Relaxed structures: RuGa3

The amount of Pb in RuGa3 was varied, by putting it in place of one Ga atom (3-fold site) in cells of 32 and 16 atoms. In each cell the atoms and the lattice relaxed.

RuGa3 (P42/mnm), relaxed in PBEsol (Quantum ESPRESSO):
{"group": "P4_2/mnm", "cell": {"a": 6.445, "c": 6.67}, "sites": [["Ga", "4c", 0, 0.5, 0], ["Ga", "8j", 0.1555, 0.1555, 0.2647], ["Ru", "4f", 0.1581, 0.8419, 0.5]]}

Pb substituting for Ga (3-fold site) in RuGa3 (P42/mnm), 4.17% Pb, relaxed in PBEsol (Quantum ESPRESSO):
32
Lattice="-6.4352 6.4352 0 -6.4962 -6.4962 0.0556 6.4367 0.0015 6.7012" pbc="T T T"
Ru -4.272 -4.272 0.037
Ru -8.739 -2.303 0.135
Ga -6.519 -3.378 0.161
Ga -9.813 -0.083 0.161
Ga -4.25 -2.243 1.602
Ga -8.678 2.185 1.602
Ga -2.273 2.188 1.59
Ga -4.247 4.162 1.59
Ga -5.51 0.925 1.734
Ga -5.486 -5.486 1.82
Ga -1.005 -1.005 1.761
Ga -7.492 -1.057 1.865
Ru 1.05 -1.027 3.31
Ga -3.251 -0.004 3.292
Ru -1.027 1.05 3.31
Ga -6.439 3.184 3.292
Ga -6.49 -3.25 3.403
Ru -5.445 -1.056 3.399
Ga -9.686 -0.055 3.403
Ru -7.491 0.991 3.399
Ga 1.092 1.092 4.822
Ga -5.448 0.987 4.93
Ga -0.98 5.455 4.947
Ga 2.19 -2.258 5.13
Pb -0.939 -0.939 5.124
Ga -2.258 2.19 5.13
Ga -2.265 -4.289 5.197
Ga -4.289 -2.265 5.197
Ga 3.178 -0.027 6.705
Ru 2.183 2.183 6.706
Ga -0.027 3.178 6.705
Ru -2.221 4.214 6.706

Pb substituting for Ga (3-fold site) in RuGa3 (P42/mnm), 8.33% Pb, relaxed in PBEsol (Quantum ESPRESSO):
16
Lattice="6.4884 0.0653 -0.0578 0.0653 6.4884 -0.0578 -0.0609 -0.0609 6.771" pbc="T T T"
Ga 6.467 3.163 0.005
Ru 4.257 4.257 -0.005
Ga 3.163 6.467 0.005
Ga 4.225 2.239 1.526
Ga 2.239 4.225 1.526
Ga 0.954 0.954 1.689
Ga 5.51 5.51 1.731
Ga 3.247 0.017 3.279
Ru 5.455 1.114 3.281
Ga 0.017 3.247 3.279
Ru 1.114 5.455 3.281
Ga 1.117 1.117 4.79
Ga 4.214 2.216 5.123
Ga 2.216 4.214 5.123
Pb 5.636 5.636 5.117
Ru 2.173 2.173 6.721
